Relaxed structures: NbWRe2Te8

In NbWRe2Te8, every Re atom was replaced by Ti, Mo, Hf or Ta. Each began in the structure of NbWRe2Te8, and the atoms and the lattice relaxed within its symmetry.

NbWRe2Te8 (Pmm2), unstable to distortion according to a learned potential, relaxed in rev-vdW-DF2 (VASP):
{"group": "Pmm2", "cell": {"a": 3.465, "b": 13.989, "c": 6.268}, "sites": [["Nb", "1a", 0, 0, 0.1675], ["Re", "1b", 0, 0.5, 0.8896], ["Re", "1d", 0.5, 0.5, 0.2778], ["Te", "2g", 0, 0.1321, 0.8343], ["Te", "2g", 0, 0.3573, 0.167], ["Te", "2h", 0.5, 0.1328, 0.3438], ["Te", "2h", 0.5, 0.3885, 0.6525], ["W", "1c", 0.5, 0, 0.6699]]}

NbWTi2Te8 (Pmm2), relaxed in rev-vdW-DF2 (VASP):
{"group": "Pmm2", "cell": {"a": 3.665, "b": 13.737, "c": 6.334}, "sites": [["Nb", "1a", 0, 0, 0.183], ["Te", "2g", 0, 0.1267, 0.8301], ["Te", "2g", 0, 0.3696, 0.1665], ["Te", "2h", 0.5, 0.1364, 0.3362], ["Te", "2h", 0.5, 0.3692, 0.6673], ["Ti", "1b", 0, 0.5, 0.8331], ["Ti", "1d", 0.5, 0.5, 0.3336], ["W", "1c", 0.5, 0, 0.6502]]}

NbWMo2Te8 (Pmm2), relaxed in rev-vdW-DF2 (VASP):
{"group": "Pmm2", "cell": {"a": 3.576, "b": 13.873, "c": 6.183}, "sites": [["Mo", "1b", 0, 0.5, 0.833], ["Mo", "1d", 0.5, 0.5, 0.3339], ["Nb", "1a", 0, 0, 0.1819], ["Te", "2g", 0, 0.1279, 0.8307], ["Te", "2g", 0, 0.3705, 0.1667], ["Te", "2h", 0.5, 0.1371, 0.3355], ["Te", "2h", 0.5, 0.3701, 0.6672], ["W", "1c", 0.5, 0, 0.6511]]}

NbWHf2Te8 (Pmm2), relaxed in rev-vdW-DF2 (VASP):
{"group": "Pmm2", "cell": {"a": 3.743, "b": 13.852, "c": 6.474}, "sites": [["Hf", "1b", 0, 0.5, 0.8344], ["Hf", "1d", 0.5, 0.5, 0.3347], ["Nb", "1a", 0, 0, 0.1776], ["Te", "2g", 0, 0.1245, 0.8282], ["Te", "2g", 0, 0.3636, 0.1672], ["Te", "2h", 0.5, 0.1316, 0.3362], ["Te", "2h", 0.5, 0.3634, 0.6678], ["W", "1c", 0.5, 0, 0.6544]]}

NbWTa2Te8 (Pmm2), relaxed in rev-vdW-DF2 (VASP):
{"group": "Pmm2", "cell": {"a": 3.632, "b": 13.846, "c": 6.3}, "sites": [["Nb", "1a", 0, 0, 0.1819], ["Ta", "1b", 0, 0.5, 0.82], ["Ta", "1d", 0.5, 0.5, 0.3484], ["Te", "2g", 0, 0.1262, 0.83], ["Te", "2g", 0, 0.3704, 0.1658], ["Te", "2h", 0.5, 0.1362, 0.335], ["Te", "2h", 0.5, 0.3626, 0.6695], ["W", "1c", 0.5, 0, 0.6491]]}

NbWTa2Te8 (Pmm2), held on the lattice of NbWRe2Te8, relaxed in r2SCAN+rVV10 (VASP):
{"group": "Pmm2", "cell": {"a": 3.494, "b": 14.133, "c": 6.281}, "sites": [["Nb", "1a", 0, 0, 0.1838], ["Ta", "1b", 0, 0.5, 0.8191], ["Ta", "1d", 0.5, 0.5, 0.3506], ["Te", "2g", 0, 0.1241, 0.8324], ["Te", "2g", 0, 0.3723, 0.1632], ["Te", "2h", 0.5, 0.1351, 0.3375], ["Te", "2h", 0.5, 0.3639, 0.6668], ["W", "1c", 0.5, 0, 0.6468]]}

NbWTa2Te8 (Pmm2), held on the lattice of NbWRe2Te8, relaxed in rev-vdW-DF2 (VASP):
{"group": "Pmm2", "cell": {"a": 3.466, "b": 13.985, "c": 6.267}, "sites": [["Nb", "1a", 0, 0, 0.1802], ["Ta", "1b", 0, 0.5, 0.8221], ["Ta", "1d", 0.5, 0.5, 0.351], ["Te", "2g", 0, 0.1275, 0.8329], ["Te", "2g", 0, 0.3687, 0.1628], ["Te", "2h", 0.5, 0.1377, 0.337], ["Te", "2h", 0.5, 0.3606, 0.6662], ["W", "1c", 0.5, 0, 0.649]]}
